Relaxed structures: CdHg2Te3

In CdHg2Te3, one Te atom in 12 (next to 4 Hg) was replaced by As, Br or I. All runs used one cell of 24 atoms, in which the atoms and the lattice relaxed.

CdHg2Te3 (P3m1), relaxed in LDA (CP2K):
{"group": "P3m1", "cell": {"a": 4.578, "c": 11.19}, "sites": [["Cd", "1a", 0, 0, 0.9997], ["Hg", "1b", "1/3", "2/3", 0.6669], ["Hg", "1c", "2/3", "1/3", 0.333], ["Te", "1a", 0, 0, 0.2496], ["Te", "1b", "1/3", "2/3", 0.9177], ["Te", "1c", "2/3", "1/3", 0.5832]]}

As substituting for Te (next to 4 Hg) in CdHg2Te3 (P3m1), 1 in 12, relaxed in r2SCAN (our DFT code):
{"group": "P3m1", "cell": {"a": 9.204, "c": 11.333}, "sites": [["As", "1a", 0, 0, 0.5814], ["Cd", "1c", "2/3", "1/3", 0.9989], ["Cd", "3d", 0.1667, 0.3334, 0.9998], ["Hg", "1a", 0, 0, 0.3551], ["Hg", "1b", "1/3", "2/3", 0.6585], ["Hg", "3d", 0.0031, 0.5016, 0.3367], ["Hg", "3d", 0.3037, 0.1519, 0.6613], ["Te", "1b", "1/3", "2/3", 0.9138], ["Te", "1c", "2/3", "1/3", 0.2494], ["Te", "3d", 0.1647, 0.3293, 0.2503], ["Te", "3d", 0.3331, 0.1666, 0.9141], ["Te", "3d", 0.503, 0.006, 0.5855]]}

As substituting for Te (next to 4 Hg) in CdHg2Te3 (P3m1), 1 in 12, relaxed in PBE (our DFT code):
{"group": "P3m1", "cell": {"a": 9.311, "c": 11.458}, "sites": [["As", "1a", 0, 0, 0.5824], ["Cd", "1c", "2/3", "1/3", 0.9992], ["Cd", "3d", 0.1666, 0.3331, 0.9999], ["Hg", "1a", 0, 0, 0.3554], ["Hg", "1b", "1/3", "2/3", 0.6599], ["Hg", "3d", 0.0032, 0.5016, 0.3354], ["Hg", "3d", 0.3059, 0.153, 0.6616], ["Te", "1b", "1/3", "2/3", 0.9148], ["Te", "1c", "2/3", "1/3", 0.2493], ["Te", "3d", 0.1645, 0.3291, 0.2501], ["Te", "3d", 0.3332, 0.1666, 0.9147], ["Te", "3d", 0.5026, 0.0051, 0.5846]]}

As substituting for Te (next to 4 Hg) in CdHg2Te3 (P3m1), 1 in 12, relaxed in LDA (CP2K):
{"group": "P3m1", "cell": {"a": 9.062, "c": 11.174}, "sites": [["As", "1a", 0, 0, 0.5817], ["Cd", "1c", "2/3", "1/3", 0.9995], ["Cd", "3d", 0.1663, 0.3326, 0.0003], ["Hg", "1a", 0, 0, 0.3546], ["Hg", "1b", "1/3", "2/3", 0.6614], ["Hg", "3d", 0.003, 0.5015, 0.336], ["Hg", "3d", 0.3061, 0.1531, 0.6612], ["Te", "1b", "1/3", "2/3", 0.9145], ["Te", "1c", "2/3", "1/3", 0.2495], ["Te", "3d", 0.1644, 0.3287, 0.2502], ["Te", "3d", 0.3333, 0.1666, 0.9135], ["Te", "3d", 0.5028, 0.0057, 0.585]]}

Br substituting for Te (next to 4 Hg) in CdHg2Te3 (P3m1), 1 in 12, relaxed in r2SCAN (our DFT code):
{"group": "P3m1", "cell": {"a": 9.37, "c": 11.365}, "sites": [["Br", "1a", 0, 0, 0.5847], ["Cd", "1c", "2/3", "1/3", 0.9933], ["Cd", "3d", 0.167, 0.334, 0.0031], ["Hg", "1a", 0, 0, 0.299], ["Hg", "1b", "1/3", "2/3", 0.6733], ["Hg", "3d", 0.3534, 0.1767, 0.669], ["Hg", "3d", 0.5037, 0.0074, 0.3317], ["Te", "1b", "1/3", "2/3", 0.9233], ["Te", "1c", "2/3", "1/3", 0.2452], ["Te", "3d", 0.0055, 0.5028, 0.583], ["Te", "3d", 0.1693, 0.3385, 0.2542], ["Te", "3d", 0.3298, 0.1649, 0.9194]]}

Br substituting for Te (next to 4 Hg) in CdHg2Te3 (P3m1), 1 in 12, relaxed in PBE (our DFT code):
{"group": "P3m1", "cell": {"a": 9.463, "c": 11.535}, "sites": [["Br", "1a", 0, 0, 0.5902], ["Cd", "1c", "2/3", "1/3", 0.9951], ["Cd", "3d", 0.1676, 0.3352, 0.0023], ["Hg", "1a", 0, 0, 0.2914], ["Hg", "1b", "1/3", "2/3", 0.6711], ["Hg", "3d", 0.3525, 0.1763, 0.6711], ["Hg", "3d", 0.5037, 0.0075, 0.3328], ["Te", "1b", "1/3", "2/3", 0.9209], ["Te", "1c", "2/3", "1/3", 0.2456], ["Te", "3d", 0.0043, 0.5022, 0.5831], ["Te", "3d", 0.17, 0.34, 0.2523], ["Te", "3d", 0.3305, 0.1652, 0.9203]]}

Br substituting for Te (next to 4 Hg) in CdHg2Te3 (P3m1), 1 in 12, relaxed in LDA (CP2K):
{"group": "P3m1", "cell": {"a": 9.215, "c": 11.158}, "sites": [["Br", "1a", 0, 0, 0.5825], ["Cd", "1c", "2/3", "1/3", 0.9918], ["Cd", "3d", 0.1667, 0.3333, 0.0035], ["Hg", "1a", 0, 0, 0.3152], ["Hg", "1b", "1/3", "2/3", 0.673], ["Hg", "3d", 0.3483, 0.1742, 0.6675], ["Hg", "3d", 0.5029, 0.0058, 0.3304], ["Te", "1b", "1/3", "2/3", 0.9238], ["Te", "1c", "2/3", "1/3", 0.2443], ["Te", "3d", 0.0049, 0.5025, 0.5821], ["Te", "3d", 0.1684, 0.3368, 0.2547], ["Te", "3d", 0.3292, 0.1646, 0.9184]]}

I substituting for Te (next to 4 Hg) in CdHg2Te3 (P3m1), 1 in 12, relaxed in r2SCAN (our DFT code):
{"group": "P3m1", "cell": {"a": 9.401, "c": 11.413}, "sites": [["Cd", "1c", "2/3", "1/3", 0.9976], ["Cd", "3d", 0.1676, 0.3351, 0.0018], ["Hg", "1a", 0, 0, 0.2921], ["Hg", "1b", "1/3", "2/3", 0.673], ["Hg", "3d", 0.3654, 0.1827, 0.6732], ["Hg", "3d", 0.5032, 0.0065, 0.3308], ["I", "1a", 0, 0, 0.584], ["Te", "1b", "1/3", "2/3", 0.9221], ["Te", "1c", "2/3", "1/3", 0.2473], ["Te", "3d", 0.0057, 0.5028, 0.5823], ["Te", "3d", 0.1697, 0.3393, 0.2519], ["Te", "3d", 0.3315, 0.1658, 0.9213]]}

I substituting for Te (next to 4 Hg) in CdHg2Te3 (P3m1), 1 in 12, relaxed in PBE (our DFT code):
{"group": "P3m1", "cell": {"a": 9.496, "c": 11.556}, "sites": [["Cd", "1c", "2/3", "1/3", 0.9985], ["Cd", "3d", 0.1676, 0.3353, 0.0014], ["Hg", "1a", 0, 0, 0.2937], ["Hg", "1b", "1/3", "2/3", 0.6724], ["Hg", "3d", 0.3636, 0.1818, 0.6737], ["Hg", "3d", 0.503, 0.006, 0.3311], ["I", "1a", 0, 0, 0.5844], ["Te", "1b", "1/3", "2/3", 0.9214], ["Te", "1c", "2/3", "1/3", 0.2474], ["Te", "3d", 0.005, 0.5025, 0.5823], ["Te", "3d", 0.1697, 0.3393, 0.2509], ["Te", "3d", 0.3319, 0.1659, 0.9213]]}

I substituting for Te (next to 4 Hg) in CdHg2Te3 (P3m1), 1 in 12, relaxed in LDA (CP2K):
{"group": "P3m1", "cell": {"a": 9.235, "c": 11.227}, "sites": [["Cd", "1c", "2/3", "1/3", 0.997], ["Cd", "3d", 0.1672, 0.3344, 0.002], ["Hg", "1a", 0, 0, 0.3044], ["Hg", "1b", "1/3", "2/3", 0.6735], ["Hg", "3d", 0.3597, 0.1799, 0.6722], ["Hg", "3d", 0.5026, 0.0052, 0.3303], ["I", "1a", 0, 0, 0.5824], ["Te", "1b", "1/3", "2/3", 0.922], ["Te", "1c", "2/3", "1/3", 0.2468], ["Te", "3d", 0.006, 0.503, 0.5813], ["Te", "3d", 0.1693, 0.3385, 0.2517], ["Te", "3d", 0.3313, 0.1656, 0.9205]]}
